TaRuO4 (Cmmm)

This crystal was derived from TaNbO4 (Cmmm; itself made from NbO2 by substitution) by replacing Nb by Ru.

Method
VASP relaxed the cell in PBE, with PBE PAW potentials (O, Ru_pv, Ta_pv), a 520 eV cutoff, Gaussian smearing of 0.1 eV. A copy was also relaxed with the machine-learned potential CHGNet 0.3.0.

Computing times, on virtual CPUs of a shared server
Method | k-points | One run
PBE (VASP) | 8×8×13 | 3 min on 2 CPUs
CHGNet 0.3.0 | n/a | under 1 s on 1 CPU
One run is the wall time to compute the 6-atom cell from scratch, at fixed geometry with those k-points, plus any analysis of its bands, orbitals and charges, which differs between methods.

PBE often misses the gap of magnetic compounds like this one. The density of states is a broadened average over interpolated bands, and can be 20% or more from the value at the Fermi level itself. Bulk TaRuO4 was computed with parallel spins. At its relaxed geometry under PBE, the lower of two antiparallel starts ends within 15 meV per magnetic atom, so the true order is left open.

Structure
The crystal is orthorhombic (Cmmm). Its primitive cell in POSCAR format:
TaRuO4
1.0
3.3669 -3.3412 0
3.3669 3.3412 0
0 0 3.0753
O Ru Ta
4 1 1
Direct
0.2989 0.7011 0
0.8065 0.8065 0.5
0.7011 0.2989 0
0.1935 0.1935 0.5
0.5 0.5 0.5
0 0 0

Stability
At 0 K, CHGNet 0.3.0 finds it unstable, with imaginary vibration at the zone centre (down to 89i cm⁻¹).

Properties
Property | PBE | CHGNet 0.3.0
Formation energy (eV/atom) | −1.910 | n/a
Spin moment per atom (μB) | 0.16 | n/a
Volume per atom (Å³) | 11.53 | 11.60
Bulk modulus (GPa) | n/a | 185
Density of states at E_F (states/eV per atom) | 0.55 | n/a

It has no band gap in PBE, and the states at the Fermi level are mainly Ru d. Local-orbital PBE in the program CP2K has no result, as it failed a test of convergence.